Relaxed structures: Nb3In

Biaxial strain was applied to Nb3In in the (001) plane. Positive strain is tensile. The atoms and the rest of the lattice relaxed, so that the only stress is the imposed one.

Nb3In (Pm-3n), relaxed in MS0 (VASP):
{"group": "Pm-3n", "cell": {"a": 5.287}, "sites": [["In", "2a", 0, 0, 0], ["Nb", "6c", 0, 0.5, 0.25]]}

Nb3In (Pm-3n), relaxed in HSE06 (VASP):
{"group": "Pm-3n", "cell": {"a": 5.281}, "sites": [["In", "2a", 0, 0, 0], ["Nb", "6c", 0, 0.5, 0.25]]}

Nb3In (Pm-3n), -2% biaxial strain in the (001) plane, relaxed in r2SCAN (VASP):
{"group": "P4_2/mmc", "cell": {"a": 5.201, "c": 5.425}, "sites": [["In", "2c", 0, 0.5, 0], ["Nb", "2e", 0, 0, 0.25], ["Nb", "4k", 0.2412, 0.5, 0.5]]}

Nb3In (Pm-3n), -2% biaxial strain in the (001) plane, relaxed in PBEsol (Quantum ESPRESSO):
{"group": "P4_2/mmc", "cell": {"a": 5.152, "c": 5.368}, "sites": [["In", "2c", 0, 0.5, 0], ["Nb", "2e", 0, 0, 0.25], ["Nb", "4k", 0.242, 0.5, 0.5]]}

Nb3In (Pm-3n), -2% biaxial strain in the (001) plane, relaxed in MS0 (VASP):
{"group": "P4_2/mmc", "cell": {"a": 5.181, "c": 5.389}, "sites": [["In", "2c", 0, 0.5, 0], ["Nb", "2e", 0, 0, 0.25], ["Nb", "4k", 0.243, 0.5, 0.5]]}

Nb3In (Pm-3n), -2% biaxial strain in the (001) plane, relaxed in HSE06 (VASP):
{"group": "P4_2/mmc", "cell": {"a": 5.175, "c": 5.435}, "sites": [["In", "2c", 0, 0.5, 0], ["Nb", "2e", 0, 0, 0.25], ["Nb", "4k", 0.2381, 0.5, 0.5]]}

Nb3In (Pm-3n), -1% biaxial strain in the (001) plane, relaxed in r2SCAN (VASP):
{"group": "P4_2/mmc", "cell": {"a": 5.254, "c": 5.363}, "sites": [["In", "2c", 0, 0.5, 0], ["Nb", "2e", 0, 0, 0.25], ["Nb", "4k", 0.2458, 0.5, 0.5]]}

Nb3In (Pm-3n), -1% biaxial strain in the (001) plane, relaxed in PBEsol (Quantum ESPRESSO):
{"group": "P4_2/mmc", "cell": {"a": 5.204, "c": 5.311}, "sites": [["In", "2c", 0, 0.5, 0], ["Nb", "2e", 0, 0, 0.25], ["Nb", "4k", 0.246, 0.5, 0.5]]}

Nb3In (Pm-3n), -1% biaxial strain in the (001) plane, relaxed in MS0 (VASP):
{"group": "P4_2/mmc", "cell": {"a": 5.234, "c": 5.336}, "sites": [["In", "2c", 0, 0.5, 0], ["Nb", "2e", 0, 0, 0.25], ["Nb", "4k", 0.2466, 0.5, 0.5]]}

Nb3In (Pm-3n), -1% biaxial strain in the (001) plane, relaxed in HSE06 (VASP):
{"group": "P4_2/mmc", "cell": {"a": 5.228, "c": 5.361}, "sites": [["In", "2c", 0, 0.5, 0], ["Nb", "2e", 0, 0, 0.25], ["Nb", "4k", 0.2438, 0.5, 0.5]]}

Nb3In (Pm-3n), +1% biaxial strain in the (001) plane, relaxed in r2SCAN (VASP):
{"group": "P4_2/mmc", "cell": {"a": 5.36, "c": 5.255}, "sites": [["In", "2c", 0, 0.5, 0], ["Nb", "2e", 0, 0, 0.25], ["Nb", "4k", 0.2541, 0.5, 0.5]]}

Nb3In (Pm-3n), +1% biaxial strain in the (001) plane, relaxed in PBEsol (Quantum ESPRESSO):
{"group": "P4_2/mmc", "cell": {"a": 5.31, "c": 5.207}, "sites": [["In", "2c", 0, 0.5, 0], ["Nb", "2e", 0, 0, 0.25], ["Nb", "4k", 0.254, 0.5, 0.5]]}

Nb3In (Pm-3n), +2% biaxial strain in the (001) plane, relaxed in r2SCAN (VASP):
{"group": "P4_2/mmc", "cell": {"a": 5.413, "c": 5.208}, "sites": [["In", "2c", 0, 0.5, 0], ["Nb", "2e", 0, 0, 0.25], ["Nb", "4k", 0.2582, 0.5, 0.5]]}

Nb3In (Pm-3n), +2% biaxial strain in the (001) plane, relaxed in PBEsol (Quantum ESPRESSO):
{"group": "P4_2/mmc", "cell": {"a": 5.362, "c": 5.164}, "sites": [["In", "2c", 0, 0.5, 0], ["Nb", "2e", 0, 0, 0.25], ["Nb", "4k", 0.2577, 0.5, 0.5]]}

Nb3In (Pm-3n), +2% biaxial strain in the (001) plane, relaxed in MS0 (VASP):
{"group": "P4_2/mmc", "cell": {"a": 5.392, "c": 5.197}, "sites": [["In", "2c", 0, 0.5, 0], ["Nb", "2e", 0, 0, 0.25], ["Nb", "4k", 0.2569, 0.5, 0.5]]}

Nb3In (Pm-3n), +2% biaxial strain in the (001) plane, relaxed in HSE06 (VASP):
{"group": "P4_2/mmc", "cell": {"a": 5.386, "c": 5.15}, "sites": [["In", "2c", 0, 0.5, 0], ["Nb", "2e", 0, 0, 0.25], ["Nb", "4k", 0.2632, 0.5, 0.5]]}

Nb3In (Pm-3n), +2% biaxial strain in the (001) plane, other dimensions held, relaxed in r2SCAN (VASP):
{"group": "P4_2/mmc", "cell": {"a": 5.413, "c": 5.307}, "sites": [["In", "2c", 0, 0.5, 0], ["Nb", "2e", 0, 0, 0.25], ["Nb", "4k", 0.2544, 0.5, 0.5]]}

Nb3In (Pm-3n), +2% biaxial strain in the (001) plane, other dimensions held, relaxed in PBEsol (Quantum ESPRESSO):
{"group": "P4_2/mmc", "cell": {"a": 5.362, "c": 5.257}, "sites": [["In", "2c", 0, 0.5, 0], ["Nb", "2e", 0, 0, 0.25], ["Nb", "4k", 0.2545, 0.5, 0.5]]}

Nb3In (Pm-3n), +2% biaxial strain in the (001) plane, other dimensions held, relaxed in MS0 (VASP):
{"group": "P4_2/mmc", "cell": {"a": 5.392, "c": 5.287}, "sites": [["In", "2c", 0, 0.5, 0], ["Nb", "2e", 0, 0, 0.25], ["Nb", "4k", 0.2539, 0.5, 0.5]]}

Nb3In (Pm-3n), +2% biaxial strain in the (001) plane, other dimensions held, relaxed in HSE06 (VASP):
{"group": "P4_2/mmc", "cell": {"a": 5.386, "c": 5.281}, "sites": [["In", "2c", 0, 0.5, 0], ["Nb", "2e", 0, 0, 0.25], ["Nb", "4k", 0.2549, 0.5, 0.5]]}
